Relaxed structures: TiVS4

One point defect at a time was put into strained TiVS4: Ti vacancy; V vacancy. The perfect cell has 24 atoms. Its lattice was held, and the atoms relaxed.

TiVS4 (P-3m1), under -2.4% of biaxial strain in the (0001) plane, relaxed in LDA (CP2K):
{"group": "P-3m1", "cell": {"a": 3.181, "c": 10.989}, "sites": [["S", "2d", "1/3", "2/3", 0.3702], ["S", "2d", "1/3", "2/3", 0.8659], ["Ti", "1a", 0, 0, 0], ["V", "1b", 0, 0, 0.5]]}

A neutral Ti vacancy in TiVS4 (P-3m1), under -2.4% of biaxial strain in the (0001) plane, 24-atom cell, relaxed in PBE+D3(BJ) (VASP):
{"group": "P-3m1", "cell": {"a": 6.362, "c": 11.222}, "sites": [["S", "2d", "1/3", "2/3", 0.1346], ["S", "2d", "1/3", "2/3", 0.6304], ["S", "6i", 0.1635, 0.327, 0.8693], ["S", "6i", 0.1666, 0.3333, 0.3704], ["Ti", "3e", 0, 0.5, 0], ["V", "1b", 0, 0, 0.5], ["V", "3f", 0, 0.5, 0.5]]}

A neutral Ti vacancy in TiVS4 (P-3m1), under -2.4% of biaxial strain in the (0001) plane, 24-atom cell, relaxed in LDA (CP2K):
{"group": "P-3m1", "cell": {"a": 6.362, "c": 10.989}, "sites": [["S", "2d", "1/3", "2/3", 0.1346], ["S", "2d", "1/3", "2/3", 0.6311], ["S", "6i", 0.1642, 0.3283, 0.8699], ["S", "6i", 0.1666, 0.3332, 0.3699], ["Ti", "3e", 0, 0.5, 0], ["V", "1b", 0, 0, 0.5], ["V", "3f", 0, 0.5, 0.5]]}

A neutral V vacancy in TiVS4 (P-3m1), under -2.4% of biaxial strain in the (0001) plane, 24-atom cell, relaxed in PBE+D3(BJ) (VASP):
{"group": "P321", "cell": {"a": 6.362, "c": 11.222}, "sites": [["S", "2d", "1/3", "2/3", 0.1352], ["S", "2d", "1/3", "2/3", 0.6294], ["S", "6g", 0.1639, 0.8309, 0.377], ["S", "6g", 0.1661, 0.8328, 0.8656], ["Ti", "1a", 0, 0, 0], ["Ti", "3e", 0, 0.5, 0], ["V", "3f", 0, 0.5112, 0.5]]}
